Crystal record: TlLiNiF4 (I4mm)

TlLiNiF4 was built from KNaNiF4 (I4mm; itself made from K2NiF4 by substitution) by replacing K by Tl, then replacing Na by Li.

Method
VASP relaxed the cell in PBEsol, with PBE PAW potentials (Li_sv, F, Ni, Tl_d), a 520 eV cutoff, Gaussian smearing of 0.02 eV. That geometry also served for local-orbital LDA+U (SIESTA; U = 5 eV on Ni 3d). A copy was also relaxed with the machine-learned potential PET-OMat-S.

Computing times, on virtual CPUs of a shared server
Method | k-points | One run
PBEsol (VASP) | 6×6×6 | not given
LDA+U (SIESTA) | 6×6×6 | 1.7 min on 2 CPUs
PET-OMat-S | n/a | under 1 s on 1 CPU
One run is the wall time to compute the 7-atom cell from scratch, at fixed geometry with those k-points, plus any analysis of its bands, orbitals and charges, which differs between methods.

A machine-learned potential finds that this structure, once disturbed, distorts and gains at least 83 meV per atom. Spin-orbit coupling is left out of the properties listed below, though the crystal holds Tl. The spins were started parallel, and another order may lie lower.

Structure
The crystal is tetragonal, I4mm (No. 107), with a = 3.944 Å, c = 13.657 Å. Its sites are F 4b (0, 1/2, 0.4730), 2a (0, 0, 0.8434), 2a (0, 0, 0.1319); Li 2a (0, 0, 0.4228); Tl 2a (0, 0, 0.6678); Ni 2a (0, 0, 0.9881). Li has 4 F at 2.09 Å; Ni has 6 F at 1.96 to 1.98 Å.

Properties
Band gap (eV): PBEsol gives 0.63, LDA+U gives 2.96
Formation energy (eV/atom): PBEsol gives −1.916
Spin moment per atom (μB): PBEsol gives 0.29, LDA+U gives 0.29
Volume per atom (Å³): PBEsol gives 15.17, PET-OMat-S gives 16.40
Harmonic-mean hole mass (m_e): LDA+U gives 1.29

In PBEsol the valence edge is mainly Ni d; the conduction edge is mainly Ni d.

Stability
At 0 K, PET-OMat-S finds almost no stiffness against one strain.